Relaxed structures: KNi2Se2

In KNi2Se2, one Ni atom in 10 was replaced by Mg, Al or Mn. All runs used one cell of 25 atoms, in which the atoms and the lattice relaxed.

Mg substituting for Ni in KNi2Se2 (I4/mmm), 1 in 10, relaxed in r2SCAN:
{"group": "I-4", "cell": {"a": 8.808, "c": 13.237}, "sites": [["K", "2d", 0, 0.5, 0.75], ["K", "8g", 0.0976, 0.1991, 0.2536], ["Mg", "2a", 0, 0, 0], ["Ni", "2b", 0, 0, 0.5], ["Ni", "8g", 0.0966, 0.6965, 0.9987], ["Ni", "8g", 0.1057, 0.6962, 0.4939], ["Se", "4f", 0, 0.5, 0.1003], ["Se", "8g", 0.0961, 0.202, 0.5939], ["Se", "8g", 0.1079, 0.2085, 0.8894]]}

Mg substituting for Ni in KNi2Se2 (I4/mmm), 1 in 10, relaxed in PBEsol:
{"group": "I-4", "cell": {"a": 8.718, "c": 13.009}, "sites": [["K", "2d", 0, 0.5, 0.75], ["K", "8g", 0.0972, 0.1991, 0.2523], ["Mg", "2a", 0, 0, 0], ["Ni", "2b", 0, 0, 0.5], ["Ni", "8g", 0.098, 0.6971, 0.9987], ["Ni", "8g", 0.1036, 0.6981, 0.4934], ["Se", "4f", 0, 0.5, 0.1021], ["Se", "8g", 0.096, 0.2017, 0.5975], ["Se", "8g", 0.1088, 0.2116, 0.8884]]}

Al substituting for Ni in KNi2Se2 (I4/mmm), 1 in 10, relaxed in r2SCAN:
{"group": "I-4", "cell": {"a": 8.687, "c": 13.402}, "sites": [["Al", "2a", 0, 0, 0], ["K", "2d", 0, 0.5, 0.75], ["K", "8g", 0.0988, 0.2023, 0.2562], ["Ni", "2b", 0, 0, 0.5], ["Ni", "8g", 0.0955, 0.7012, 0.9995], ["Ni", "8g", 0.1098, 0.6949, 0.4943], ["Se", "4f", 0, 0.5, 0.1006], ["Se", "8g", 0.0945, 0.2032, 0.5954], ["Se", "8g", 0.1014, 0.1985, 0.8901]]}

Al substituting for Ni in KNi2Se2 (I4/mmm), 1 in 10, relaxed in PBEsol:
{"group": "I-4", "cell": {"a": 8.584, "c": 13.259}, "sites": [["Al", "2a", 0, 0, 0], ["K", "2d", 0, 0.5, 0.75], ["K", "8g", 0.0982, 0.202, 0.2544], ["Ni", "2b", 0, 0, 0.5], ["Ni", "8g", 0.0975, 0.7036, 0.9996], ["Ni", "8g", 0.1054, 0.6969, 0.4961], ["Se", "4f", 0, 0.5, 0.1009], ["Se", "8g", 0.0967, 0.2018, 0.5986], ["Se", "8g", 0.1024, 0.2029, 0.8887]]}

Mn substituting for Ni in KNi2Se2 (I4/mmm), 1 in 10, spin-polarized, relaxed in r2SCAN:
{"group": "I-4", "cell": {"a": 8.599, "c": 13.912}, "sites": [["K", "2d", 0, 0.5, 0.75], ["K", "8g", 0.0984, 0.1997, 0.251], ["Mn", "2a", 0, 0, 0], ["Ni", "2b", 0, 0, 0.5], ["Ni", "8g", 0.0997, 0.6964, 0.9999], ["Ni", "8g", 0.1026, 0.701, 0.4973], ["Se", "4f", 0, 0.5, 0.1026], ["Se", "8g", 0.0979, 0.2019, 0.6016], ["Se", "8g", 0.1045, 0.2061, 0.8923]]}

Mn substituting for Ni in KNi2Se2 (I4/mmm), 1 in 10, spin-polarized, relaxed in PBEsol:
{"group": "I-4", "cell": {"a": 8.638, "c": 13.013}, "sites": [["K", "2d", 0, 0.5, 0.75], ["K", "8g", 0.1001, 0.2001, 0.2516], ["Mn", "2a", 0, 0, 0], ["Ni", "2b", 0, 0, 0.5], ["Ni", "8g", 0.0981, 0.7006, 0.9997], ["Ni", "8g", 0.1004, 0.6986, 0.4968], ["Se", "4f", 0, 0.5, 0.1035], ["Se", "8g", 0.0983, 0.2004, 0.601], ["Se", "8g", 0.1021, 0.2027, 0.8943]]}
